Mn9CoPt2 (P-3m1)

Mn9CoPt2 was modelled from Mn3Ir (Pm-3m) by replacing Ir by Co, then replacing 66.7% of the Co by Pt in an ordered pattern.

How was it computed?
We optimised the atoms and lattice with plane-wave PBEsol in our DFT code, keeping the symmetry. We then ran the hybrid HSE06 (our DFT code) and r2SCAN (Quantum ESPRESSO) on the result.

Computing times, on virtual CPUs of a shared AMD EPYC server
Method | k-points | One run
PBEsol (our DFT code) | 8×8×6 | 2.2 min on 1 CPU
r2SCAN (Quantum ESPRESSO) | 8×8×6 | not given
TM (VASP) | 8×8×6 | not given
HISS (our DFT code) | 8×8×6 | 3 min on 16 CPUs
HSE06 (our DFT code) | 8×8×6 | 2.9 min on 16 CPUs
PBEsol+DMFT (w2dynamics) | 10×10×6 | not given
One run is the wall time to compute the 12-atom cell from scratch, at fixed geometry with those k-points, plus any analysis of its bands, orbitals and charges, which differs between methods. DMFT's k-points and times are for primitive cells, which can have fewer atoms, and one run covers its bands and all the iterations of its loop.

The formation energy's elemental references include antiferromagnetic fcc Mn. HSE06 tends to make a metal's bands too wide and its moments too large, so a GGA is often nearer to measurement. The density of states is a broadened average over interpolated bands, and can be 20% or more from the value at the Fermi level itself. Bulk Mn9CoPt2 was computed with parallel spins. At its relaxed geometry under PBEsol, the lower of two antiparallel starts ends about 105 meV per magnetic atom lower, so the moment, gap and stability given are not the ground state's. A review of the runs doubts the spin moment per atom from HSE06 (our DFT code) and HISS (our DFT code), as the run may have ended in a false, metastable or unconverged electronic or spin state.

Where are the atoms?
data_Mn9CoPt2
_symmetry_space_group_name_H-M 'P-3m1'
_symmetry_Int_Tables_number 164
_cell_length_a 5.045
_cell_length_b 5.045
_cell_length_c 6.114
_cell_angle_alpha 90
_cell_angle_beta 90
_cell_angle_gamma 120
loop_
_atom_site_label
_atom_site_fract_x
_atom_site_fract_y
_atom_site_fract_z
Mn1 0.3051 0.1526 0.1701
Mn2 0 0.5 0.5
Pt1 0.3333 0.6667 0.1614
Co1 0 0 0.5

What does the calculation predict?
Property | PBEsol | HSE06 | r2SCAN
Formation energy (eV/atom) | −0.055 | n/a | n/a
Spin moment per atom (μB) | 0.27 | 1.11 | 2.75
Volume per atom (Å³) | 11.23 | n/a | n/a
Density of states within 0.4 eV of E_F (states/eV per atom) | 1.23 | 0.38 | 0.98

It has no band gap in PBEsol, and the states at the Fermi level are mainly Mn d. It has none in HISS or HSE06 either. Dynamical mean-field theory (PBEsol+DMFT in w2dynamics; U = 7.3 eV and J = 0.88 eV on Co d; U = 6 eV and J = 0.76 eV on Mn d) describes the paramagnet at 600 K. Such results depend on U and J. The paramagnet is a metal whose quasiparticles are damped, so its mass enhancement is rough. It has a mass enhancement of 2.4 and unscreened d moments of up to 1.5 μB.

What is known of its stability?
Its PBEsol energy of mixing from Mn3Co and Mn3Pt in the Pm-3m structure is +6 meV/atom. That counts from a cell that was computed with no moment, though it may have one.